Relaxed structures: MnAsS4

In a sheet of MnAsS4, one As atom in 6 was replaced by Si, Ge or Sn. All runs used one cell of 36 atoms, in which the atoms and the in-plane lattice relaxed.

A sheet of MnAsS4, spin-polarized, relaxed in r2SCAN:
36
Lattice="-5.9503 10.1954 0 -5.9503 -10.1954 0 0 0 15.7492" pbc="T T F"
S -4.076 -6.797 6.515
S -4.076 -3.398 6.515
S -10.027 0 6.515
S -4.076 0 6.515
S -4.076 3.398 6.515
S -4.076 6.797 6.515
S -6.894 -8.496 6.569
S -6.894 -5.098 6.569
S -6.894 -1.699 6.569
S -6.894 1.699 6.569
S -6.894 5.098 6.569
S -6.894 8.496 6.569
Mn -5.95 -6.797 7.875
As -2.975 -5.098 7.875
Mn -5.95 -3.398 7.875
As -8.925 -1.699 7.875
As -2.975 -1.699 7.875
Mn -5.95 0 7.875
Mn 0 0 7.875
As -8.925 1.699 7.875
As -2.975 1.699 7.875
Mn -5.95 3.398 7.875
As -2.975 5.098 7.875
Mn -5.95 6.797 7.875
S -5.007 -8.496 9.18
S -7.824 -6.797 9.235
S -5.007 -5.098 9.18
S -7.824 -3.398 9.235
S -5.007 -1.699 9.18
S -7.824 0 9.235
S -1.874 0 9.235
S -5.007 1.699 9.18
S -7.824 3.398 9.235
S -5.007 5.098 9.18
S -7.824 6.797 9.235
S -5.007 8.496 9.18

A sheet of MnAsS4, spin-polarized, relaxed in PBEsol:
36
Lattice="-5.8942 10.0337 0 -5.8942 -10.0337 0 0 0 15.7492" pbc="T T F"
S -4.058 -6.689 6.532
S -4.058 -3.345 6.532
S -9.952 0 6.532
S -4.058 0 6.532
S -4.058 3.345 6.532
S -4.058 6.689 6.532
S -6.834 -8.361 6.597
S -6.834 -5.017 6.597
S -6.834 -1.672 6.597
S -6.834 1.672 6.597
S -6.834 5.017 6.597
S -6.834 8.361 6.597
Mn -5.894 -6.689 7.875
As -2.947 -5.017 7.875
Mn -5.894 -3.345 7.875
As -8.841 -1.672 7.875
As -2.947 -1.672 7.875
Mn -5.894 0 7.875
Mn 0 0 7.875
As -8.841 1.672 7.875
As -2.947 1.672 7.875
Mn -5.894 3.345 7.875
As -2.947 5.017 7.875
Mn -5.894 6.689 7.875
S -4.954 -8.361 9.152
S -7.73 -6.689 9.217
S -4.954 -5.017 9.152
S -7.73 -3.345 9.217
S -4.954 -1.672 9.152
S -7.73 0 9.217
S -1.836 0 9.217
S -4.954 1.672 9.152
S -7.73 3.345 9.217
S -4.954 5.017 9.152
S -7.73 6.689 9.217
S -4.954 8.361 9.152

A sheet of MnAsS4, spin-polarized, relaxed in HSE06:
36
Lattice="-5.9407 10.1933 0 -5.9407 -10.1933 0 0 0 15.7492" pbc="T T F"
S -4.06 -6.796 6.517
S -4.06 -3.398 6.517
S -10.001 0 6.517
S -4.06 0 6.517
S -4.06 3.398 6.517
S -4.06 6.796 6.517
S -6.882 -8.494 6.567
S -6.882 -5.097 6.567
S -6.882 -1.699 6.567
S -6.882 1.699 6.567
S -6.882 5.097 6.567
S -6.882 8.494 6.567
Mn -5.941 -6.796 7.875
As -2.97 -5.097 7.875
Mn -5.941 -3.398 7.875
As -8.911 -1.699 7.875
As -2.97 -1.699 7.875
Mn -5.941 0 7.875
Mn 0 0 7.875
As -8.911 1.699 7.875
As -2.97 1.699 7.875
Mn -5.941 3.398 7.875
As -2.97 5.097 7.875
Mn -5.941 6.796 7.875
S -5 -8.494 9.182
S -7.821 -6.796 9.232
S -5 -5.097 9.182
S -7.821 -3.398 9.232
S -5 -1.699 9.182
S -7.821 0 9.232
S -1.88 0 9.232
S -5 1.699 9.182
S -7.821 3.398 9.232
S -5 5.097 9.182
S -7.821 6.796 9.232
S -5 8.494 9.182

A sheet of MnAsS4, spin-polarized, relaxed in HISS:
36
Lattice="-5.9238 10.1856 0 -5.9238 -10.1856 0 0 0 15.7492" pbc="T T F"
S -4.036 -6.79 6.526
S -4.036 -3.395 6.526
S -9.96 0 6.526
S -4.036 0 6.526
S -4.036 3.395 6.526
S -4.036 6.79 6.526
S -6.868 -8.488 6.571
S -6.868 -5.093 6.571
S -6.868 -1.698 6.571
S -6.868 1.698 6.571
S -6.868 5.093 6.571
S -6.868 8.488 6.571
Mn -5.924 -6.79 7.875
As -2.962 -5.093 7.875
Mn -5.924 -3.395 7.875
As -8.886 -1.698 7.875
As -2.962 -1.698 7.875
Mn -5.924 0 7.875
Mn 0 0 7.875
As -8.886 1.698 7.875
As -2.962 1.698 7.875
Mn -5.924 3.395 7.875
As -2.962 5.093 7.875
Mn -5.924 6.79 7.875
S -4.98 -8.488 9.178
S -7.812 -6.79 9.224
S -4.98 -5.093 9.178
S -7.812 -3.395 9.224
S -4.98 -1.698 9.178
S -7.812 0 9.224
S -1.888 0 9.224
S -4.98 1.698 9.178
S -7.812 3.395 9.224
S -4.98 5.093 9.178
S -7.812 6.79 9.224
S -4.98 8.488 9.178

Si substituting for As in a sheet of MnAsS4, 1 in 6, spin-polarized, relaxed in r2SCAN:
36
Lattice="-5.9201 10.1705 0 -5.9201 -10.1705 0 0 0 15.7492" pbc="T T F"
S -4.051 -3.393 6.514
S -4.066 0.01 6.51
S -4.066 3.38 6.51
S -4.051 6.783 6.514
S -6.851 -8.475 6.576
S -6.847 -5.098 6.569
S -6.866 -1.697 6.569
S -9.897 0.083 6.554
S -6.979 1.695 6.586
S -9.897 3.307 6.554
S -6.866 5.087 6.569
S -6.847 8.488 6.569
Mn -5.908 -6.79 7.887
As -8.88 -5.078 7.875
Mn -5.92 -3.39 7.875
As -8.88 -1.662 7.875
As -2.96 -1.702 7.875
Mn -11.828 0.01 7.887
Mn -5.932 0.01 7.862
Si -8.88 1.695 7.875
As -2.96 1.695 7.875
Mn -5.932 3.38 7.862
As -8.88 5.053 7.875
Mn -5.92 6.78 7.875
S -7.774 -6.79 9.239
S -4.974 -5.084 9.18
S -7.789 -3.387 9.235
S -4.993 -1.682 9.18
S -1.854 0.01 9.239
S -7.863 0.083 9.195
S -10.781 1.695 9.163
S -4.989 1.695 9.173
S -7.863 3.307 9.195
S -4.993 5.072 9.18
S -7.789 6.777 9.235
S -4.974 8.474 9.18

Si substituting for As in a sheet of MnAsS4, 1 in 6, spin-polarized, relaxed in PBEsol:
36
Lattice="-5.8644 9.9942 0 -5.8644 -9.9942 0 0 0 15.7492" pbc="T T F"
S -4.034 -3.337 6.53
S -4.047 0.009 6.521
S -4.047 3.323 6.521
S -4.034 6.668 6.53
S -6.79 -8.329 6.605
S -3.971 -6.738 6.56
S -6.786 -5.012 6.593
S -6.808 -1.669 6.59
S -9.836 0.075 6.56
S -6.907 1.666 6.593
S -6.808 5 6.59
S -6.786 8.344 6.593
Mn -5.855 -6.672 7.893
As -8.797 -4.991 7.875
Mn -5.864 -3.331 7.875
As -2.932 -1.672 7.875
As -8.797 -1.629 7.875
Mn -11.72 0.009 7.893
Mn -5.874 0.009 7.856
Si -8.797 1.666 7.875
As -2.932 1.666 7.875
Mn -5.874 3.322 7.856
As -8.797 4.96 7.875
Mn -5.864 6.663 7.875
S -4.939 1.666 9.145
S -7.682 -6.672 9.228
S -4.921 -4.994 9.16
S -7.695 -3.326 9.219
S -4.943 -1.65 9.156
S -1.818 0.009 9.228
S -7.758 0.075 9.19
S -10.686 1.666 9.156
S -7.758 3.257 9.19
S -4.943 4.982 9.156
S -7.695 6.657 9.219
S -4.921 8.325 9.16

Si substituting for As in a sheet of MnAsS4, 1 in 6, spin-polarized, relaxed in HSE06:
36
Lattice="-5.9082 10.1779 0 -5.9082 -10.1779 0 0 0 15.7492" pbc="T T F"
S -4.033 -3.4 6.516
S -4.047 0.008 6.512
S -4.047 3.384 6.512
S -4.033 6.793 6.516
S -6.836 -8.482 6.57
S -6.833 -5.101 6.565
S -6.85 -1.699 6.566
S -9.862 0.089 6.558
S -6.969 1.696 6.589
S -9.862 3.304 6.558
S -6.85 5.091 6.566
S -6.833 8.493 6.565
Mn -5.895 -6.796 7.883
As -8.862 -5.084 7.875
Mn -5.908 -3.393 7.875
As -8.862 -1.668 7.875
As -2.954 -1.701 7.875
Mn -11.803 0.011 7.883
Mn -5.922 0.011 7.866
Si -8.862 1.696 7.875
As -2.954 1.696 7.875
Mn -5.922 3.382 7.866
As -8.862 5.061 7.875
Mn -5.908 6.785 7.875
S -7.769 -6.793 9.237
S -4.967 -5.087 9.183
S -7.783 -3.385 9.233
S -4.984 -1.685 9.184
S -1.861 0.008 9.237
S -7.863 0.089 9.191
S -10.756 1.696 9.16
S -4.981 1.696 9.179
S -7.863 3.304 9.191
S -4.984 5.077 9.184
S -7.783 6.778 9.233
S -4.967 8.479 9.183

Si substituting for As in a sheet of MnAsS4, 1 in 6, spin-polarized, relaxed in HISS:
36
Lattice="-5.8923 10.1874 0 -5.8923 -10.1874 0 0 0 15.7492" pbc="T T F"
S -4.006 -3.409 6.527
S -4.022 0.009 6.524
S -4.022 3.387 6.524
S -4.006 6.805 6.527
S -6.827 -8.49 6.576
S -6.822 -5.104 6.57
S -6.837 -1.698 6.575
S -9.824 0.091 6.568
S -6.955 1.698 6.599
S -9.824 3.305 6.568
S -6.837 5.093 6.575
S -6.822 8.5 6.57
Mn -5.879 -6.802 7.88
As -8.838 -5.087 7.875
Mn -5.892 -3.396 7.875
As -8.838 -1.668 7.875
As -2.946 -1.704 7.875
Mn -11.771 0.011 7.88
Mn -5.906 0.011 7.869
Si -8.838 1.698 7.875
As -2.946 1.698 7.875
Mn -5.906 3.385 7.869
As -8.838 5.064 7.875
Mn -5.892 6.792 7.875
S -7.763 -6.8 9.225
S -4.947 -5.094 9.174
S -7.778 -3.382 9.222
S -4.963 -1.687 9.179
S -1.87 0.009 9.225
S -7.853 0.091 9.181
S -10.722 1.698 9.151
S -4.958 1.698 9.173
S -7.853 3.305 9.181
S -4.963 5.083 9.179
S -7.778 6.778 9.222
S -4.947 8.49 9.174

Ge substituting for As in a sheet of MnAsS4, 1 in 6, spin-polarized, relaxed in r2SCAN:
36
Lattice="-5.9417 10.1996 0 -5.9417 -10.1996 0 0 0 15.7492" pbc="T T F"
S -4.042 -6.812 6.523
S -4.066 -3.399 6.518
S -9.984 0.012 6.523
S -4.07 0.003 6.514
S -4.07 3.397 6.514
S -4.066 6.799 6.518
S -6.881 -8.5 6.578
S -6.884 -5.103 6.571
S -6.89 -1.702 6.571
S -6.92 1.7 6.566
S -6.89 5.102 6.571
S -6.884 8.503 6.571
Mn -5.943 -6.799 7.883
As -8.913 -5.091 7.875
Mn -5.942 -3.4 7.875
As -8.913 -1.678 7.875
As -2.971 -1.708 7.875
Mn -5.94 -0.001 7.867
Mn -0.002 -0.001 7.883
Ge -8.913 1.7 7.875
As -2.971 1.7 7.875
Mn -5.94 3.401 7.867
As -8.913 5.078 7.875
Mn -5.942 6.8 7.875
S -4.964 -8.5 9.183
S -7.813 -6.802 9.235
S -4.993 -5.098 9.178
S -7.817 -3.401 9.232
S -4.999 -1.697 9.178
S -7.842 0.012 9.226
S -1.872 0.003 9.235
S -5.002 1.7 9.171
S -7.842 3.388 9.226
S -4.999 5.097 9.178
S -7.817 6.801 9.232
S -4.993 8.498 9.178

Ge substituting for As in a sheet of MnAsS4, 1 in 6, spin-polarized, relaxed in PBEsol:
36
Lattice="-5.8873 10.0303 0 -5.8873 -10.0303 0 0 0 15.7492" pbc="T T F"
S -4.044 -6.683 6.529
S -4.051 -3.346 6.534
S -9.932 -0.004 6.529
S -4.049 0 6.527
S -4.049 3.343 6.527
S -4.051 6.689 6.534
S -6.822 -8.359 6.601
S -6.826 -5.016 6.595
S -6.831 -1.674 6.592
S -6.84 1.672 6.581
S -6.831 5.017 6.592
S -6.826 8.359 6.595
Mn -5.89 -6.686 7.883
As -8.831 -5.008 7.875
Mn -5.887 -3.343 7.875
As -2.944 -1.679 7.875
As -8.831 -1.646 7.875
Mn -5.884 -0.001 7.866
Mn -0.003 -0.001 7.883
Ge -8.831 1.672 7.875
As -2.944 1.672 7.875
Mn -5.884 3.344 7.866
As -8.831 4.989 7.875
Mn -5.887 6.687 7.875
S -4.953 1.672 9.148
S -4.934 -8.359 9.169
S -7.725 -6.687 9.222
S -4.943 -5.013 9.157
S -7.723 -3.341 9.215
S -4.949 -1.671 9.154
S -7.73 -0.004 9.22
S -1.838 0 9.222
S -7.73 3.347 9.22
S -4.949 5.014 9.154
S -7.723 6.685 9.215
S -4.943 8.356 9.157

Ge substituting for As in a sheet of MnAsS4, 1 in 6, spin-polarized, relaxed in HSE06:
36
Lattice="-5.9296 10.2148 0 -5.9296 -10.2148 0 0 0 15.7492" pbc="T T F"
S -4.017 -6.829 6.527
S -4.046 -3.409 6.52
S -9.947 0.019 6.527
S -4.051 0.003 6.517
S -4.051 3.402 6.517
S -4.046 6.814 6.52
S -6.867 -8.512 6.574
S -6.868 -5.111 6.567
S -6.874 -1.705 6.57
S -6.909 1.702 6.567
S -6.874 5.11 6.57
S -6.868 8.516 6.567
Mn -5.931 -6.809 7.88
As -8.894 -5.1 7.875
Mn -5.93 -3.405 7.875
As -8.894 -1.685 7.875
As -2.965 -1.71 7.875
Mn -5.928 -0.001 7.869
Mn -0.002 -0.001 7.88
Ge -8.894 1.702 7.875
As -2.965 1.702 7.875
Mn -5.928 3.406 7.869
As -8.894 5.09 7.875
Mn -5.93 6.81 7.875
S -4.95 -8.512 9.183
S -7.808 -6.813 9.233
S -4.985 -5.104 9.18
S -7.813 -3.401 9.229
S -4.991 -1.699 9.182
S -7.842 0.019 9.222
S -1.878 0.003 9.233
S -4.992 1.702 9.175
S -7.842 3.386 9.222
S -4.991 5.104 9.182
S -7.813 6.806 9.229
S -4.985 8.509 9.18

Ge substituting for As in a sheet of MnAsS4, 1 in 6, spin-polarized, relaxed in HISS:
36
Lattice="-5.9136 10.2199 0 -5.9136 -10.2199 0 0 0 15.7492" pbc="T T F"
S -3.992 -6.836 6.539
S -4.02 -3.415 6.529
S -9.906 0.023 6.539
S -4.027 0.004 6.528
S -4.027 3.402 6.528
S -4.02 6.821 6.529
S -6.857 -8.517 6.58
S -6.856 -5.113 6.572
S -6.861 -1.704 6.577
S -6.9 1.703 6.576
S -6.861 5.11 6.577
S -6.856 8.52 6.572
Mn -5.915 -6.813 7.878
As -8.87 -5.1 7.875
Mn -5.914 -3.407 7.875
As -8.87 -1.685 7.875
As -2.957 -1.713 7.875
Mn -5.913 0 7.871
Mn -0.001 0 7.878
Ge -8.87 1.703 7.875
As -2.957 1.703 7.875
Mn -5.913 3.407 7.871
As -8.87 5.091 7.875
Mn -5.914 6.813 7.875
S -4.928 -8.517 9.173
S -7.8 -6.817 9.221
S -4.966 -5.109 9.172
S -7.807 -3.399 9.22
S -4.971 -1.7 9.177
S -7.835 0.023 9.211
S -1.886 0.004 9.221
S -4.97 1.703 9.17
S -7.835 3.383 9.211
S -4.971 5.107 9.177
S -7.807 6.805 9.22
S -4.966 8.516 9.172

Sn substituting for As in a sheet of MnAsS4, 1 in 6, spin-polarized, relaxed in r2SCAN:
36
Lattice="-5.9811 10.2716 0 -5.9811 -10.2716 0 0 0 15.7492" pbc="T T F"
S -4.127 -6.765 6.481
S -4.096 -3.407 6.522
S -10.108 -0.082 6.481
S -4.076 -0.01 6.517
S -6.842 1.712 6.515
S -4.076 3.434 6.517
S -4.096 6.831 6.522
S -6.926 -8.56 6.587
S -6.942 -5.126 6.575
S -6.93 -1.719 6.572
S -6.93 5.143 6.572
S -6.942 8.55 6.575
Mn -6.006 -6.828 7.884
As -8.972 -5.132 7.875
As -2.991 -5.117 7.875
Mn -5.981 -3.424 7.875
As -8.972 -1.731 7.875
As -2.991 -1.715 7.875
Mn -5.956 -0.019 7.865
Mn -0.025 -0.019 7.884
Sn -8.972 1.712 7.875
As -2.991 1.712 7.875
Mn -5.956 3.443 7.865
Mn -5.981 6.848 7.875
S -5.12 -8.56 9.235
S -7.886 -6.838 9.233
S -5.032 -5.128 9.177
S -7.866 -3.441 9.227
S -5.02 -1.722 9.174
S -1.905 -0.01 9.233
S -5.036 1.712 9.163
S -5.02 5.146 9.174
S -7.866 6.865 9.227
S -5.032 8.552 9.177
S -7.835 -0.082 9.268
S -7.835 3.506 9.268

Sn substituting for As in a sheet of MnAsS4, 1 in 6, spin-polarized, relaxed in PBEsol:
36
Lattice="-5.9247 10.1021 0 -5.9247 -10.1021 0 0 0 15.7492" pbc="T T F"
S -4.127 -6.637 6.488
S -4.08 -3.358 6.539
S -10.052 -0.098 6.488
S -4.056 -0.01 6.531
S -6.761 1.684 6.528
S -4.056 3.377 6.531
S -4.08 6.726 6.539
S -6.866 -8.418 6.614
S -6.878 -5.039 6.599
S -6.87 -1.691 6.595
S -6.87 5.059 6.595
S -6.878 8.406 6.599
Mn -5.955 -6.713 7.885
As -8.887 -5.045 7.875
As -2.962 -5.039 7.875
Mn -5.925 -3.367 7.875
As -8.887 -1.696 7.875
As -2.962 -1.69 7.875
Mn -5.895 -0.022 7.865
Mn -0.03 -0.022 7.885
Sn -8.887 1.684 7.875
As -2.962 1.684 7.875
Mn -5.895 3.389 7.865
Mn -5.925 6.735 7.875
S -4.983 1.684 9.135
S -5.088 -8.418 9.221
S -7.794 -6.725 9.218
S -4.98 -5.043 9.154
S -7.77 -3.377 9.211
S -4.971 -1.696 9.15
S -1.869 -0.01 9.218
S -4.971 5.063 9.15
S -7.77 6.744 9.211
S -4.98 8.411 9.154
S -7.723 -0.098 9.261
S -7.723 3.465 9.261

Sn substituting for As in a sheet of MnAsS4, 1 in 6, spin-polarized, relaxed in HSE06:
36
Lattice="-5.9704 10.2767 0 -5.9704 -10.2767 0 0 0 15.7492" pbc="T T F"
S -4.107 -6.769 6.485
S -4.08 -3.406 6.522
S -10.078 -0.082 6.485
S -4.056 -0.011 6.518
S -6.829 1.713 6.514
S -4.056 3.436 6.518
S -4.08 6.831 6.522
S -6.911 -8.564 6.583
S -6.93 -5.127 6.571
S -6.915 -1.721 6.568
S -6.915 5.146 6.568
S -6.93 8.552 6.571
Mn -5.994 -6.832 7.884
As -8.956 -5.135 7.875
As -2.985 -5.114 7.875
Mn -5.97 -3.426 7.875
As -8.956 -1.737 7.875
As -2.985 -1.716 7.875
Mn -5.947 -0.019 7.865
Mn -0.023 -0.019 7.884
Sn -8.956 1.713 7.875
As -2.985 1.713 7.875
Mn -5.947 3.445 7.865
Mn -5.97 6.851 7.875
S -5.112 -8.564 9.235
S -7.885 -6.84 9.231
S -5.025 -5.131 9.181
S -7.861 -3.445 9.227
S -5.011 -1.724 9.178
S -1.914 -0.011 9.231
S -5.03 1.713 9.166
S -5.011 5.15 9.178
S -7.861 6.871 9.227
S -5.025 8.556 9.181
S -7.833 -0.082 9.264
S -7.833 3.507 9.264

Sn substituting for As in a sheet of MnAsS4, 1 in 6, spin-polarized, relaxed in HISS:
36
Lattice="-5.954 10.2989 0 -5.954 -10.2989 0 0 0 15.7492" pbc="T T F"
S -4.08 -6.79 6.498
S -4.048 -3.426 6.534
S -10.034 -0.076 6.498
S -4.034 -0.004 6.531
S -6.822 1.716 6.524
S -4.034 3.437 6.531
S -4.048 6.859 6.534
S -6.905 -8.582 6.592
S -6.915 -5.142 6.578
S -6.906 -1.725 6.577
S -6.906 5.158 6.577
S -6.915 8.575 6.578
Mn -5.978 -6.848 7.883
As -8.931 -5.144 7.875
As -2.977 -5.128 7.875
Mn -5.954 -3.433 7.875
As -8.931 -1.738 7.875
As -2.977 -1.722 7.875
Mn -5.93 -0.018 7.867
Mn -0.024 -0.018 7.883
Sn -8.931 1.716 7.875
As -2.977 1.716 7.875
Mn -5.93 3.451 7.867
Mn -5.954 6.866 7.875
S -5.086 -8.582 9.225
S -7.874 -6.862 9.219
S -5.002 -5.141 9.172
S -7.86 -3.44 9.215
S -4.994 -1.724 9.171
S -1.92 -0.004 9.219
S -5.004 1.716 9.157
S -4.994 5.157 9.171
S -7.86 6.873 9.215
S -5.002 8.574 9.172
S -7.829 -0.076 9.252
S -7.829 3.509 9.252
